Relaxed structures: RhNiAl2

Films of RhNiAl2 with (110) faces were cut to different thicknesses. Each has the bulk's composition, and bare surfaces. The in-plane lattice was held at the bulk's, and all atoms relaxed.

The (110) surface of RhNiAl2 (P4/mmm), 4.2 Å film, relaxed in PBE (VASP):
8
Lattice="5.8709 0 0 0 4.1852 0 0 0 15.0935" pbc="T T F"
Rh 0 0 6.521
Al 1.483 2.093 6.463
Al 4.388 2.093 6.463
Ni 2.935 0 6.619
Ni 2.935 2.093 8.474
Al 1.483 0 8.63
Al 4.388 0 8.63
Rh 0 2.093 8.572

The (110) surface of RhNiAl2 (P4/mmm), 6.3 Å film, relaxed in PBE (VASP):
12
Lattice="5.8709 0 0 0 4.1852 0 0 0 17.1871" pbc="T T F"
Al 1.505 2.093 6.422
Al 4.366 2.093 6.422
Rh 0 0 6.55
Ni 2.935 0 6.653
Al 1.48 0 8.594
Al 4.391 0 8.594
Rh 0 2.093 8.594
Ni 2.935 2.093 8.594
Ni 2.935 0 10.534
Rh 0 0 10.638
Al 1.505 2.093 10.765
Al 4.366 2.093 10.765

The (110) surface of RhNiAl2 (P4/mmm), 8.4 Å film, relaxed in PBE (VASP):
16
Lattice="5.8709 0 0 0 4.1852 0 0 0 19.2806" pbc="T T F"
Al 1.508 2.093 6.427
Al 4.363 2.093 6.427
Rh 0 0 6.557
Ni 2.935 0 6.615
Al 1.505 0 8.571
Al 4.366 0 8.571
Rh 0 2.093 8.627
Ni 2.935 2.093 8.648
Ni 2.935 0 10.632
Rh 0 0 10.653
Al 1.505 2.093 10.71
Al 4.366 2.093 10.71
Rh 0 2.093 12.723
Ni 2.935 2.093 12.666
Al 1.508 0 12.853
Al 4.363 0 12.853
